Computed properties of NbPt4 (I4/m)

NbPt4 was modelled from VPt4 (I4/m) by replacing V by Nb.

How was it computed?
Our DFT code relaxed the cell in r2SCAN, with our DFT code's soft PAW datasets, plane waves to 500 eV, Gaussian smearing of 0.1 eV. A copy was also relaxed with the hybrid HSE06 (our DFT code) and PBEsol (our DFT code).

Computing times, on virtual CPUs of a shared AMD EPYC server
Method | k-points | One run
r2SCAN (our DFT code) | 10×10×10 | 69 s on 1 CPU
PBEsol (our DFT code) | 10×10×10 | 49 s on 1 CPU
MS0 (VASP) | 10×10×10 | not given
LAK (VASP) | 10×10×10 | not given
HSEsol (our DFT code) | 8×8×8 | 57 s on 6 CPUs
HSE06 (our DFT code) | 8×8×8 | 46 s on 6 CPUs
One run is the wall time to compute the 5-atom cell from scratch, at fixed geometry with those k-points, plus any analysis of its bands, orbitals and charges, which differs between methods.

HSE06 tends to make a metal's bands too wide and its moments too large, so a GGA is often nearer to measurement. The density of states is a broadened average over interpolated bands, and can be 20% or more from the value at the Fermi level itself.

What does the calculation predict?
Formation energy (eV/atom): r2SCAN gives −0.563, HSE06 gives −0.639, PBEsol gives −0.537
Volume per atom (Å³): r2SCAN gives 15.61, HSE06 gives 15.45, PBEsol gives 15.34
Bulk modulus (GPa): PBEsol gives 280
Density of states at E_F (states/eV per atom): r2SCAN gives 0.97, HSE06 gives 0.71, PBEsol gives 1.03
Shear modulus (GPa): PBEsol gives 105
Debye temperature from elasticity (K): PBEsol gives 317

It has no band gap in r2SCAN, and the states at the Fermi level are mainly Pt d. It has none in HSEsol or HSE06 either. The machine-learned potential SevenNet-l3i5 disagrees on the shear modulus, giving 61 GPa.

What is known of its stability?
At 0 K, r2SCAN finds no imaginary vibration at the zone centre.

Where are the atoms?
The crystal is tetragonal (I4/m). Its primitive cell in JSON:
{"lattice_angstrom": [[-3.1519, 3.1519, 1.9643], [3.1519, -3.1519, 1.9643], [3.1519, 3.1519, -1.9643]], "species": ["Nb", "Pt", "Pt", "Pt", "Pt"], "fractional": [[0.0, 0.0, 0.0], [0.2032, 0.398, 0.6012], [0.7968, 0.602, 0.3988], [0.602, 0.2032, 0.8052], [0.398, 0.7968, 0.1948]]}